Relaxed structures: Ag3Cu3P2S8

In Ag3Cu3P2S8, one Ag atom in 6 (site 3 of 3) was replaced by Au or Pb. All runs used one cell of 32 atoms, in which the atoms and the lattice relaxed.

Ag3Cu3P2S8 (P1), relaxed in HSE06:
32
Lattice="-6.2489 6.4334 -0.006 -6.3439 -6.4218 0.0111 -6.2523 0.0576 7.7586" pbc="T T T"
S -10.083 0.258 0.005
S -3.787 0.252 0.002
P -9.473 2.247 0.008
P -3.176 2.241 0.006
S -7.48 -4.082 0.101
S -7.433 2.346 0.093
S -10.302 -3.198 1.665
S -10.254 3.23 1.657
Cu -6.293 -3.307 1.921
Cu -9.477 -0.986 1.904
Cu -3.181 -0.991 1.901
Cu -6.245 3.121 1.912
S -7.155 -1.158 2.169
S -7.107 5.27 2.16
S -13.251 1.821 3.694
S -6.955 1.815 3.691
Ag -9.557 -4.49 3.822
S -4.33 -0.384 3.848
P -6.394 -0.151 3.812
P -12.691 -0.146 3.814
Ag -9.509 1.938 3.813
S -10.626 -0.378 3.851
S -13.475 -0.943 5.534
S -7.179 -0.949 5.532
Ag -12.556 -3.336 5.736
Ag -12.509 3.092 5.727
Cu -15.791 -0.861 5.834
Cu -9.494 -0.867 5.831
S -10.026 3.256 6.043
S -10.073 -3.172 6.051
Ag -12.619 -6.334 7.765
Ag -12.572 0.093 7.756

Ag3Cu3P2S8 (P1), relaxed in r2SCAN+rVV10:
32
Lattice="-6.1797 6.3211 -0.0011 -6.2989 -6.3341 -0.0075 -6.1871 0.0585 7.6537" pbc="T T T"
S -9.989 0.189 -0.001
S -3.75 0.195 0.003
P -9.374 2.19 0.004
P -3.135 2.197 0.009
S -7.391 -4.042 0.095
S -7.332 2.286 0.098
S -10.238 -3.142 1.648
S -10.178 3.186 1.651
Cu -6.239 -3.246 1.874
Cu -9.39 -0.994 1.877
Cu -3.151 -0.987 1.882
Cu -6.179 3.082 1.877
S -7.12 -1.158 2.112
S -7.061 5.17 2.116
S -13.141 1.822 3.626
S -6.902 1.828 3.63
Ag -9.489 -4.422 3.752
S -10.505 -0.396 3.79
S -4.266 -0.39 3.794
P -12.581 -0.149 3.754
P -6.341 -0.143 3.759
Ag -9.429 1.906 3.755
S -13.378 -0.949 5.477
S -7.139 -0.942 5.481
Ag -12.412 -3.309 5.647
Ag -12.353 3.018 5.65
Cu -15.645 -0.861 5.736
Cu -9.406 -0.855 5.741
S -9.969 -3.106 5.929
S -9.909 3.221 5.932
Ag -12.429 0.039 7.637
Ag -6.19 0.046 7.641

Au substituting for Ag (site 3 of 3) in Ag3Cu3P2S8 (P1), 1 in 6, relaxed in HSE06 (doubtful: the result may have an error that comes from the set-up or the analysis):
32
Lattice="-6.2455 6.4185 -0.0108 -6.3241 -6.3908 0.0192 -6.2429 0.0579 7.8165" pbc="T T T"
Ag -6.355 -6.359 0.022
Ag -6.315 0.067 0.01
P -3.178 2.262 0.031
S -7.455 -4.049 0.14
S -3.785 0.265 0.051
S -7.426 2.376 0.086
S -10.277 -3.153 1.713
S -10.245 3.226 1.664
Cu -9.454 -0.95 1.92
Cu -6.239 3.141 1.921
Cu -6.283 -3.296 1.962
Cu -3.188 -0.966 1.958
S -7.125 -1.145 2.196
S -7.112 5.284 2.196
Au -9.357 1.609 3.333
S -6.973 1.834 3.709
S -13.228 1.864 3.756
Ag -9.537 -4.418 3.871
S -10.612 -0.372 3.933
S -4.326 -0.345 3.905
P -12.688 -0.102 3.864
P -6.389 -0.149 3.853
S -13.46 -0.905 5.584
S -7.172 -0.941 5.573
Ag -12.59 -3.311 5.799
Ag -12.431 3.097 5.8
Cu -15.787 -0.898 5.896
Cu -9.483 -0.828 5.937
S -10.087 -3.139 6.119
S -9.97 3.202 6.099
S -16.308 0.319 7.81
P -15.708 2.312 7.808

Au substituting for Ag (site 3 of 3) in Ag3Cu3P2S8 (P1), 1 in 6, relaxed in PBEsol (doubtful: the result may have an error that comes from the set-up or the analysis):
32
Lattice="-6.1596 6.3136 -0.0258 -6.2384 -6.2876 0.0311 -6.1558 0.0393 7.6095" pbc="T T T"
Ag -6.25 -6.279 0.049
Ag -6.218 0.046 0.022
S -3.758 0.186 0.046
P -3.137 2.204 0.001
S -7.314 -4.017 0.13
S -7.281 2.309 0.075
S -10.164 -3.065 1.698
S -10.145 3.206 1.657
Cu -6.213 -3.221 1.911
Cu -3.145 -0.982 1.908
Cu -9.326 -0.929 1.899
Cu -6.155 3.105 1.858
S -7.062 -1.138 2.089
S -7.047 5.173 2.071
Au -9.238 1.642 3.293
S -6.877 1.87 3.615
Ag -9.408 -4.353 3.725
S -13.078 1.886 3.652
S -10.42 -0.369 3.844
S -4.21 -0.334 3.81
P -12.52 -0.093 3.766
P -6.297 -0.13 3.759
S -13.307 -0.911 5.495
S -7.093 -0.947 5.486
Ag -12.375 -3.224 5.671
Cu -15.57 -0.941 5.735
Ag -12.244 3.069 5.651
Cu -9.343 -0.886 5.782
S -9.823 3.118 5.823
S -9.938 -3.102 5.893
S -16.105 0.213 7.606
P -15.491 2.231 7.593

Au substituting for Ag (site 3 of 3) in Ag3Cu3P2S8 (P1), 1 in 6, relaxed in r2SCAN (doubtful: the result may have an error that comes from the set-up or the analysis):
32
Lattice="-6.2092 6.349 -0.0207 -6.3027 -6.3365 0.0185 -6.2076 0.0441 7.7475" pbc="T T T"
Ag -6.269 0.023 0.007
P -3.153 2.231 0.015
Ag -6.219 6.34 -0.011
S -7.403 -4.031 0.141
S -3.761 0.215 0.05
S -7.366 2.337 0.084
S -10.259 -3.105 1.691
S -10.222 3.208 1.656
Cu -6.259 -3.253 1.932
Cu -3.181 -0.978 1.948
Cu -9.415 -0.944 1.922
Cu -6.208 3.12 1.886
S -7.12 -1.151 2.159
S -7.103 5.212 2.154
Au -9.307 1.594 3.312
S -13.168 1.868 3.701
S -6.927 1.852 3.661
Ag -9.5 -4.375 3.801
P -12.639 -0.108 3.827
P -6.359 -0.146 3.821
S -10.545 -0.392 3.907
S -4.281 -0.356 3.877
S -7.163 -0.935 5.545
S -13.43 -0.907 5.551
Ag -12.346 3.059 5.748
Ag -12.504 -3.286 5.753
Cu -15.719 -0.929 5.834
Cu -9.44 -0.862 5.883
S -10.026 -3.119 6.038
S -9.897 3.149 5.994
S -16.219 0.245 7.737
P -15.619 2.259 7.73

Au substituting for Ag (site 3 of 3) in Ag3Cu3P2S8 (P1), 1 in 6, relaxed in r2SCAN+rVV10 (doubtful: the result may have an error that comes from the set-up or the analysis):
32
Lattice="-6.1856 6.3045 -0.029 -6.287 -6.3003 0.0175 -6.1823 0.0351 7.6904" pbc="T T T"
Ag -6.248 0.011 0
S -3.756 0.204 0.049
P -3.138 2.21 0.001
Ag -6.191 6.276 -0.021
S -7.377 -4.02 0.134
S -7.338 2.318 0.076
S -10.192 3.189 1.64
S -10.231 -3.082 1.666
Cu -6.239 -3.238 1.916
Cu -3.164 -0.968 1.936
Cu -9.381 -0.934 1.911
Cu -6.181 3.087 1.871
S -7.103 -1.147 2.133
S -7.079 5.169 2.126
Au -9.286 1.605 3.308
S -6.906 1.847 3.641
Ag -9.478 -4.357 3.748
S -13.135 1.857 3.67
P -12.6 -0.115 3.795
P -6.339 -0.148 3.794
S -10.512 -0.399 3.875
S -4.266 -0.36 3.851
S -13.391 -0.916 5.514
S -7.142 -0.946 5.511
Ag -12.443 -3.274 5.716
Ag -12.283 3.024 5.702
Cu -15.67 -0.942 5.784
Cu -9.406 -0.865 5.834
S -9.845 3.105 5.91
S -9.985 -3.111 5.977
S -16.166 0.22 7.677
P -15.562 2.228 7.663

Pb substituting for Ag (site 3 of 3) in Ag3Cu3P2S8 (P1), 1 in 6, spin-polarized, relaxed in HSE06:
32
Lattice="-6.3604 6.4171 -0.0169 -6.3353 -6.2859 0.0191 -6.3022 0.1042 7.9896" pbc="T T T"
S -3.808 0.199 0.026
S -7.548 -3.953 0.111
S -7.558 2.453 0.071
Ag -6.34 0.2 0.235
P -3.26 2.199 0.163
S -4.149 -2.96 1.275
S -10.339 -3.261 1.935
Cu -6.392 -3.179 1.938
Cu -9.608 -0.98 1.981
Cu -3.015 -0.861 1.994
Cu -6.345 3.083 2.015
S -7.072 5.307 2.189
S -7.294 -1.065 2.269
S -13.246 1.946 3.788
S -7.219 1.94 3.802
Ag -9.503 -4.743 3.935
P -12.7 -0.045 3.914
P -6.49 -0.041 3.918
Pb -9.946 2.616 3.942
S -4.121 -0.843 3.982
S -10.632 -0.263 3.951
S -13.399 -0.769 5.7
S -7.312 -0.832 5.656
Ag -12.635 -3.241 5.905
Cu -15.684 -0.59 5.938
Ag -12.737 3.217 5.892
S -10.09 -3.23 6.039
Cu -9.619 -0.86 5.979
S -10.303 3.484 6.668
Ag -6.277 0.187 7.813
P -15.896 2.381 7.839
S -16.432 0.378 7.947

Pb substituting for Ag (site 3 of 3) in Ag3Cu3P2S8 (P1), 1 in 6, spin-polarized, relaxed in PBEsol:
32
Lattice="-6.2538 6.3258 -0.0053 -6.2249 -6.1922 0.0063 -6.1935 0.1196 7.7897" pbc="T T T"
S -3.756 0.14 0.009
S -7.368 -3.901 0.101
S -7.372 2.411 0.068
Ag -6.226 0.193 0.191
P -3.205 2.167 0.168
S -4.105 -2.836 1.236
S -10.2 -3.184 1.944
Cu -6.265 -3.102 1.895
Cu -9.444 -0.994 1.929
Cu -2.954 -0.868 1.929
Cu -6.251 3.06 1.953
S -6.967 5.224 2.069
S -7.182 -1.053 2.158
S -13.074 1.962 3.683
S -7.123 1.977 3.711
Ag -9.345 -4.667 3.83
P -12.493 -0.042 3.82
P -6.346 -0.004 3.819
S -4.025 -0.809 3.885
S -10.407 -0.28 3.857
Pb -9.83 2.574 3.861
S -13.174 -0.765 5.639
S -7.191 -0.824 5.564
Ag -12.486 3.191 5.716
Ag -12.402 -3.186 5.751
S -9.924 -3.147 5.821
Cu -9.444 -0.867 5.832
Cu -15.399 -0.59 5.812
S -10.147 3.538 6.514
Ag -6.158 0.21 7.619
P -15.622 2.362 7.653
S -16.164 0.333 7.773

Pb substituting for Ag (site 3 of 3) in Ag3Cu3P2S8 (P1), 1 in 6, spin-polarized, relaxed in r2SCAN:
32
Lattice="-6.3335 6.3724 -0.0151 -6.3057 -6.2391 0.0037 -6.2654 0.1155 7.9098" pbc="T T T"
S -3.782 0.166 0.02
S -7.497 -3.92 0.109
S -7.495 2.439 0.074
Ag -6.303 0.173 0.191
P -3.244 2.187 0.168
S -4.147 -2.91 1.262
S -10.323 -3.214 1.928
Cu -6.356 -3.116 1.902
Cu -9.568 -0.987 1.964
Cu -3 -0.872 1.973
Cu -6.317 3.092 1.969
S -7.058 5.273 2.134
S -7.284 -1.051 2.222
S -13.196 1.964 3.716
S -7.184 1.986 3.747
Ag -9.463 -4.709 3.881
S -4.06 -0.851 3.949
S -10.575 -0.302 3.912
P -12.654 -0.04 3.865
P -6.455 -0.001 3.868
Pb -9.914 2.572 3.908
S -7.299 -0.794 5.61
S -13.355 -0.759 5.666
Ag -12.539 -3.225 5.848
Ag -12.673 3.222 5.802
Cu -9.573 -0.855 5.919
Cu -15.61 -0.607 5.883
S -10.021 -3.178 5.95
S -10.26 3.501 6.605
Ag -6.216 0.194 7.723
P -15.805 2.38 7.764
S -16.335 0.358 7.876

Pb substituting for Ag (site 3 of 3) in Ag3Cu3P2S8 (P1), 1 in 6, spin-polarized, relaxed in r2SCAN+rVV10:
32
Lattice="-6.305 6.3363 -0.0086 -6.2742 -6.2008 -0.0029 -6.2356 0.1245 7.8629" pbc="T T T"
S -3.771 0.163 0.017
S -7.455 -3.889 0.099
S -7.452 2.431 0.078
Ag -6.282 0.164 0.164
P -3.23 2.179 0.172
S -4.127 -2.877 1.25
S -10.27 -3.189 1.929
Cu -6.316 -3.097 1.887
Cu -9.52 -0.968 1.938
Cu -2.983 -0.86 1.956
Cu -6.28 3.074 1.961
S -7.027 5.243 2.119
S -7.247 -1.042 2.202
S -13.143 1.963 3.694
S -7.166 1.986 3.727
P -12.592 -0.036 3.843
P -6.422 0.007 3.846
Ag -9.418 -4.679 3.86
S -4.05 -0.843 3.923
S -10.519 -0.302 3.887
Pb -9.883 2.56 3.895
S -13.291 -0.758 5.645
S -7.26 -0.787 5.588
Ag -12.466 -3.214 5.803
Cu -15.533 -0.587 5.849
Ag -12.608 3.201 5.764
S -9.966 -3.147 5.899
Cu -9.525 -0.83 5.889
S -10.221 3.509 6.574
Ag -6.191 0.197 7.691
P -15.727 2.38 7.721
S -16.263 0.363 7.833
